Relaxed structures: NaSnSb

Films of NaSnSb with (10-10) faces were cut to different thicknesses. Each has the bulk's composition, and bare surfaces. Indices refer to the conventional cell of the ordered crystal (P63mc). The in-plane lattice was held at the bulk's, and all atoms relaxed.

NaSnSb (P63mc), relaxed in rSCAN (VASP):
{"group": "P6_3mc", "cell": {"a": 4.324, "c": 11.845}, "sites": [["Na", "2b", "1/3", "2/3", 0.2928], ["Sb", "2b", "1/3", "2/3", 0.6111], ["Sn", "2a", 0, 0, 0.4868]]}

The (10-10) surface of NaSnSb (P63mc), 3.7 Å film, relaxed in PBEsol (VASP):
6
Lattice="4.3166 0 0 0 11.5156 0 0 0 15.49" pbc="T T F"
Sb 0 10.392 5.607
Sn 2.158 0.198 6.779
Na 0 7.941 7.445
Na 0 2.183 8.045
Sn 2.158 5.956 8.711
Sb 0 4.635 9.883

The (10-10) surface of NaSnSb (P63mc), 3.7 Å film, relaxed in rSCAN (VASP):
6
Lattice="4.3229 0 0 0 11.8633 0 0 0 15.49" pbc="T T F"
Sb 0 10.725 5.719
Sn 2.161 0.214 6.858
Na 0 8.152 7.383
Na 0 2.22 8.107
Sn 2.161 6.145 8.632
Sb 0 4.793 9.771

The (10-10) surface of NaSnSb (P63mc), 7.5 Å film, relaxed in PBEsol (VASP):
12
Lattice="4.3166 0 0 0 11.5156 0 0 0 19.2251" pbc="T T F"
Na 0 1.571 6.846
Sn 2.158 6.881 7.139
Sb 0 9.523 7.052
Sb 0 5.116 8.133
Sn 2.158 11.11 8.165
Na 2.158 2.861 9.279
Na 0 8.619 9.946
Sn 0 5.353 11.06
Sb 2.158 10.874 11.092
Sn 0 1.123 12.086
Sb 2.158 3.765 12.173
Na 2.158 7.328 12.379

The (10-10) surface of NaSnSb (P63mc), 14.9 Å film, relaxed in PBEsol (VASP):
24
Lattice="4.3166 0 0 0 11.5156 0 0 0 26.6951" pbc="T T F"
Sb 0 10.8 6.285
Na 0 2.383 6.756
Sn 2.158 5.4 7.086
Sn 2.158 0.008 7.971
Na 0 8.289 8.258
Sb 0 4.871 8.862
Na 2.158 2.442 10.144
Sb 2.158 9.835 10.343
Sn 0 11.44 11.396
Sn 0 6.056 11.483
Sb 2.158 4.498 12.632
Na 2.158 8.1 13.041
Na 0 2.342 13.654
Sb 0 10.256 14.064
Sn 2.158 0.298 15.212
Sn 2.158 5.683 15.299
Sb 0 4.077 16.353
Na 0 8.2 16.551
Sb 2.158 10.629 17.833
Na 2.158 2.531 18.437
Sn 0 5.765 18.724
Sn 0 11.158 19.609
Na 2.158 8.141 19.939
Sb 2.158 5.043 20.41
